Relaxed structures from a DFT study of interstitial Ni in Si (Fd-3m); neutral

They can include metastable forms, forms that only their symmetry keeps from distorting, and reference structures, such as a clean host or a free molecule. Many lattices were held, and may come from another functional.

A supercell with the defect (1 Ni and 64 Si atoms), relaxed in r2SCAN:
65
Lattice="0 0 10.8796 0 -10.8796 0 10.8796 0 0" pbc="T T T"
Si 0.667 -10.187 0.665
Si 6.145 -10.216 0.695
Si 3.418 -7.488 0.688
Si 8.825 -7.466 0.746
Si 0.697 -4.785 0.695
Si 6.105 -4.746 0.662
Si 8.848 -2.058 0.688
Si 3.396 -2.037 0.68
Si 4.772 -8.85 2.043
Si 7.45 -6.09 2.04
Si 4.754 -3.394 2.042
Si 10.209 -3.412 2.043
Si 2.03 -0.67 2.032
Si 10.2 -8.84 2.067
Si 2.053 -6.137 2.055
Si 7.497 -0.693 2.055
Si 3.396 -10.201 3.395
Si 8.848 -10.209 3.416
Si 0.69 -7.488 3.416
Si 6.119 -7.479 3.397
Si 3.406 -4.762 3.404
Si 8.838 -4.759 3.397
Si 0.682 -2.036 3.395
Si 6.122 -2.046 3.404
Si 2.042 -8.85 4.774
Si 7.48 -8.833 4.754
Si 4.764 -6.119 4.766
Si 10.192 -6.12 4.754
Si 2.04 -3.394 4.756
Si 7.479 -3.404 4.766
Si 4.754 -0.681 4.756
Si 10.21 -0.682 4.774
Si 0.697 -10.216 6.144
Si 6.105 -10.184 6.104
Si 3.398 -7.479 6.117
Si 8.841 -7.481 6.112
Si 6.129 -4.769 6.127
Si 0.664 -4.746 6.104
Si 3.406 -2.046 6.121
Si 8.839 -2.038 6.117
Si 4.752 -8.833 7.482
Si 10.2 -8.84 7.457
Si 2.039 -6.09 7.452
Si 7.488 -6.127 7.489
Si 4.764 -3.404 7.481
Si 10.193 -3.392 7.482
Si 2.053 -0.693 7.499
Si 7.45 -0.679 7.452
Si 8.825 -10.268 8.824
Si 3.418 -10.209 8.847
Si 0.747 -7.465 8.824
Si 6.113 -7.481 8.839
Si 3.398 -4.759 8.837
Si 8.841 -4.753 8.84
Si 0.69 -2.058 8.847
Si 6.119 -2.038 8.837
Ni 9.706 -8.347 9.706
Si 2.066 -8.84 10.202
Si 7.455 -8.841 10.202
Si 4.752 -6.12 10.194
Si 10.2 -6.095 10.202
Si 2.042 -3.412 10.211
Si 7.48 -3.392 10.194
Si 4.772 -0.682 10.211
Si 10.2 -0.706 10.202

A supercell with the defect (1 Ni and 216 Si atoms), relaxed in r2SCAN:
217
Lattice="0 0 16.3194 0 -16.3194 0 16.3194 0 0" pbc="T T T"
Si 0.669 -15.629 0.668
Si 6.125 -15.643 0.683
Si 11.577 -15.649 0.689
Si 3.414 -12.923 0.688
Si 8.843 -12.922 0.68
Si 14.263 -12.903 0.747
Si 0.69 -10.217 0.689
Si 6.121 -10.201 0.679
Si 11.548 -10.188 0.667
Si 3.401 -7.483 0.68
Si 8.837 -7.477 0.679
Si 14.282 -7.483 0.68
Si 0.683 -4.765 0.683
Si 6.119 -4.759 0.68
Si 11.561 -4.761 0.679
Si 14.283 -2.054 0.688
Si 3.4 -2.04 0.682
Si 8.843 -2.041 0.68
Si 4.768 -14.283 2.047
Si 10.205 -14.284 2.038
Si 2.049 -11.57 2.049
Si 7.481 -11.562 2.04
Si 12.892 -11.532 2.048
Si 4.761 -8.842 2.041
Si 10.195 -8.835 2.041
Si 15.644 -8.845 2.037
Si 2.042 -6.123 2.043
Si 7.478 -6.118 2.041
Si 12.922 -6.121 2.04
Si 4.759 -3.399 2.042
Si 10.202 -3.401 2.041
Si 15.643 -3.408 2.046
Si 2.034 -0.674 2.034
Si 7.483 -0.682 2.043
Si 12.93 -0.689 2.049
Si 15.641 -14.281 2.067
Si 3.399 -15.641 3.399
Si 8.843 -15.641 3.4
Si 14.283 -15.648 3.414
Si 0.689 -12.923 3.414
Si 6.125 -12.921 3.403
Si 11.555 -12.921 3.402
Si 3.404 -10.202 3.403
Si 8.839 -10.2 3.399
Si 14.28 -10.195 3.402
Si 0.681 -7.483 3.4
Si 6.12 -7.48 3.4
Si 11.56 -7.479 3.399
Si 3.401 -4.761 3.401
Si 8.84 -4.76 3.4
Si 14.281 -4.765 3.403
Si 0.682 -2.039 3.399
Si 6.121 -2.041 3.401
Si 11.562 -2.044 3.403
Si 2.046 -14.283 4.769
Si 7.482 -14.281 4.761
Si 12.92 -14.278 4.762
Si 4.763 -11.561 4.763
Si 10.197 -11.559 4.762
Si 15.638 -11.56 4.762
Si 2.04 -8.842 4.761
Si 7.48 -8.84 4.76
Si 12.919 -8.837 4.762
Si 4.76 -6.12 4.761
Si 10.2 -6.12 4.76
Si 15.641 -6.122 4.761
Si 2.041 -3.399 4.759
Si 7.48 -3.4 4.761
Si 12.921 -3.403 4.763
Si 4.759 -0.681 4.759
Si 10.202 -0.68 4.761
Si 15.643 -0.686 4.769
Si 0.683 -15.643 6.125
Si 6.119 -15.64 6.118
Si 11.561 -15.639 6.121
Si 3.404 -12.921 6.124
Si 8.839 -12.92 6.12
Si 14.28 -12.92 6.122
Si 0.68 -10.201 6.121
Si 6.122 -10.2 6.121
Si 11.559 -10.199 6.118
Si 3.4 -7.481 6.12
Si 8.84 -7.48 6.119
Si 14.28 -7.479 6.12
Si 0.681 -4.759 6.118
Si 6.121 -4.761 6.12
Si 11.56 -4.762 6.121
Si 3.401 -2.041 6.121
Si 8.841 -2.04 6.12
Si 14.281 -2.044 6.124
Si 4.761 -14.281 7.482
Si 10.197 -14.279 7.478
Si 15.64 -14.28 7.482
Si 2.039 -11.561 7.482
Si 7.481 -11.559 7.482
Si 12.917 -11.558 7.478
Si 4.76 -8.84 7.48
Si 10.199 -8.839 7.48
Si 15.639 -8.838 7.478
Si 2.04 -6.118 7.478
Si 7.48 -6.12 7.48
Si 12.919 -6.121 7.481
Si 4.76 -3.4 7.481
Si 10.2 -3.4 7.48
Si 15.641 -3.401 7.482
Si 2.042 -0.682 7.484
Si 7.477 -0.681 7.478
Si 12.921 -0.679 7.482
Si 3.401 -15.64 8.842
Si 8.836 -15.639 8.836
Si 14.282 -15.64 8.842
Si 0.681 -12.922 8.842
Si 6.12 -12.92 8.839
Si 11.556 -12.917 8.835
Si 3.399 -10.2 8.839
Si 8.841 -10.199 8.84
Si 14.277 -10.196 8.834
Si 0.68 -7.476 8.836
Si 6.12 -7.48 8.839
Si 11.559 -7.481 8.84
Si 3.4 -4.76 8.84
Si 8.84 -4.76 8.839
Si 14.28 -4.761 8.839
Si 0.681 -2.041 8.842
Si 6.12 -2.04 8.84
Si 11.56 -2.04 8.839
Si 2.038 -14.284 10.205
Si 7.478 -14.279 10.198
Si 12.916 -14.274 10.191
Si 4.761 -11.559 10.198
Si 10.2 -11.558 10.2
Si 15.634 -11.556 10.191
Si 2.04 -8.835 10.195
Si 7.479 -8.839 10.2
Si 12.918 -8.84 10.2
Si 4.76 -6.12 10.2
Si 10.199 -6.119 10.2
Si 15.639 -6.118 10.198
Si 2.04 -3.401 10.202
Si 7.48 -3.4 10.2
Si 12.919 -3.401 10.198
Si 4.761 -0.68 10.202
Si 10.194 -0.68 10.195
Si 15.644 -0.678 10.205
Si 11.547 -15.627 11.547
Si 14.276 -12.916 11.547
Si 0.667 -10.188 11.547
Si 0.69 -15.649 11.575
Si 6.121 -15.639 11.56
Si 3.401 -12.92 11.556
Si 8.835 -12.917 11.555
Si 6.119 -10.199 11.558
Si 11.562 -10.202 11.562
Si 3.399 -7.479 11.559
Si 8.84 -7.48 11.559
Si 14.277 -7.475 11.556
Si 0.68 -4.761 11.56
Si 6.121 -4.761 11.559
Si 11.559 -4.759 11.558
Si 3.404 -2.044 11.561
Si 8.839 -2.04 11.559
Si 14.28 -2.041 11.556
Si 4.761 -14.278 12.92
Si 10.191 -14.274 12.917
Si 15.636 -14.276 12.893
Si 7.477 -11.558 12.918
Si 12.923 -11.563 12.923
Si 2.045 -11.533 12.894
Si 4.761 -8.837 12.919
Si 10.199 -8.839 12.918
Si 15.634 -8.831 12.917
Si 2.039 -6.121 12.922
Si 7.48 -6.12 12.92
Si 12.918 -6.117 12.918
Si 4.763 -3.402 12.921
Si 10.197 -3.401 12.92
Si 15.638 -3.401 12.92
Si 2.048 -0.688 12.93
Si 7.481 -0.679 12.922
Si 12.893 -0.685 12.894
Si 14.267 -15.706 14.262
Si 3.415 -15.649 14.282
Si 8.843 -15.64 14.282
Si 0.746 -12.907 14.263
Si 6.122 -12.92 14.28
Si 11.548 -12.917 14.276
Si 3.402 -10.196 14.28
Si 8.835 -10.196 14.277
Si 14.276 -10.188 14.276
Si 0.681 -7.483 14.282
Si 6.121 -7.479 14.279
Si 11.556 -7.475 14.277
Si 3.404 -4.765 14.28
Si 8.839 -4.761 14.279
Si 14.28 -4.762 14.28
Si 0.69 -2.055 14.282
Si 6.125 -2.044 14.28
Si 11.556 -2.042 14.28
Ni 15.147 -13.788 15.15
Si 2.067 -14.282 15.641
Si 7.481 -14.28 15.641
Si 12.894 -14.275 15.638
Si 4.761 -11.56 15.639
Si 10.191 -11.557 15.635
Si 15.635 -11.534 15.638
Si 2.038 -8.845 15.644
Si 7.478 -8.838 15.639
Si 12.917 -8.831 15.635
Si 4.761 -6.122 15.641
Si 10.198 -6.118 15.64
Si 15.64 -6.121 15.641
Si 2.047 -3.409 15.644
Si 7.482 -3.401 15.641
Si 12.92 -3.401 15.639
Si 4.769 -0.687 15.644
Si 10.205 -0.678 15.645
Si 15.642 -0.707 15.641

A supercell with the defect (1 Ni and 64 Si atoms), relaxed in HSE06 with r2SCAN's correction to the forces for the k-mesh:
65
Lattice="0 0 10.8634 0 -10.8634 0 10.8634 0 0" pbc="T T T"
Si 0.665 -10.17 0.663
Si 6.133 -10.207 0.699
Si 3.413 -7.479 0.687
Si 8.812 -7.454 0.745
Si 0.701 -4.775 0.699
Si 6.096 -4.738 0.661
Si 8.837 -2.055 0.687
Si 3.391 -2.033 0.68
Si 4.765 -8.837 2.042
Si 7.439 -6.081 2.037
Si 4.747 -3.389 2.04
Si 10.195 -3.407 2.042
Si 2.025 -0.667 2.028
Si 10.185 -8.827 2.064
Si 2.053 -6.13 2.055
Si 7.488 -0.695 2.055
Si 3.392 -10.187 3.389
Si 8.837 -10.194 3.412
Si 0.689 -7.479 3.412
Si 6.111 -7.467 3.391
Si 3.403 -4.756 3.401
Si 8.825 -4.753 3.391
Si 0.681 -2.034 3.389
Si 6.114 -2.045 3.401
Si 7.469 -8.82 4.747
Si 10.178 -6.111 4.746
Si 2.038 -3.389 4.749
Si 4.747 -0.68 4.749
Si 2.041 -8.837 4.767
Si 4.759 -6.111 4.761
Si 7.469 -3.401 4.761
Si 10.194 -0.683 4.767
Si 0.702 -10.208 6.13
Si 6.096 -10.169 6.094
Si 3.394 -7.467 6.109
Si 8.831 -7.474 6.101
Si 6.124 -4.766 6.122
Si 0.663 -4.738 6.094
Si 3.403 -2.045 6.112
Si 8.825 -2.036 6.109
Si 10.193 -8.835 7.437
Si 2.035 -6.08 7.44
Si 7.437 -0.677 7.44
Si 4.744 -8.82 7.471
Si 7.481 -6.123 7.483
Si 4.759 -3.401 7.471
Si 10.178 -3.387 7.471
Si 2.053 -0.695 7.49
Si 8.811 -10.252 8.809
Si 3.413 -10.194 8.835
Si 0.746 -7.453 8.809
Si 6.103 -7.472 8.829
Si 3.393 -4.752 8.823
Si 8.83 -4.745 8.829
Si 0.688 -2.055 8.835
Si 6.11 -2.035 8.824
Ni 9.651 -8.293 9.648
Si 2.061 -8.826 10.186
Si 7.436 -8.833 10.193
Si 4.744 -6.111 10.18
Si 10.191 -6.078 10.193
Si 2.04 -3.407 10.197
Si 7.468 -3.386 10.18
Si 4.764 -0.682 10.197
Si 10.184 -0.703 10.186

A supercell with the defect (1 Ni and 64 Si atoms), relaxed in PBEsol with r2SCAN's correction to the forces for the k-mesh:
65
Lattice="0 0 10.8716 0 -10.8716 0 10.8716 0 0" pbc="T T T"
Si 0.651 -10.163 0.645
Si 6.145 -10.206 0.693
Si 3.416 -7.481 0.689
Si 0.693 -4.786 0.693
Si 6.094 -4.735 0.656
Si 8.84 -2.057 0.689
Si 3.389 -2.03 0.677
Si 8.811 -7.452 0.751
Si 4.77 -8.844 2.041
Si 7.434 -6.075 2.041
Si 4.746 -3.387 2.04
Si 10.202 -3.411 2.041
Si 2.016 -0.658 2.014
Si 10.187 -8.827 2.065
Si 2.052 -6.131 2.054
Si 7.49 -0.693 2.055
Si 3.386 -10.192 3.384
Si 8.841 -10.202 3.414
Si 0.69 -7.482 3.414
Si 6.114 -7.472 3.395
Si 3.403 -4.757 3.402
Si 8.831 -4.756 3.395
Si 0.679 -2.027 3.385
Si 6.116 -2.044 3.402
Si 2.038 -3.384 4.745
Si 4.742 -0.679 4.745
Si 2.038 -8.844 4.772
Si 7.478 -8.823 4.752
Si 4.761 -6.113 4.763
Si 10.182 -6.119 4.752
Si 7.472 -3.402 4.762
Si 10.203 -0.679 4.773
Si 0.691 -10.204 6.146
Si 6.093 -10.174 6.09
Si 3.398 -7.475 6.112
Si 8.837 -7.478 6.118
Si 6.125 -4.765 6.125
Si 0.661 -4.735 6.09
Si 3.401 -2.043 6.115
Si 8.833 -2.039 6.112
Si 2.041 -6.076 7.433
Si 7.435 -0.682 7.433
Si 4.751 -8.825 7.479
Si 10.191 -8.832 7.474
Si 7.481 -6.122 7.485
Si 4.759 -3.4 7.475
Si 10.184 -3.392 7.479
Si 2.051 -0.692 7.493
Si 8.807 -10.267 8.808
Si 3.415 -10.202 8.84
Si 6.119 -7.48 8.836
Si 0.754 -7.448 8.808
Si 3.395 -4.755 8.829
Si 8.839 -4.76 8.837
Si 0.69 -2.056 8.84
Si 6.114 -2.037 8.829
Ni 9.79 -8.432 9.792
Si 2.064 -8.824 10.187
Si 7.468 -8.836 10.195
Si 4.749 -6.119 10.183
Si 10.195 -6.109 10.195
Si 2.038 -3.412 10.205
Si 7.477 -3.39 10.183
Si 4.771 -0.679 10.205
Si 10.183 -0.705 10.186
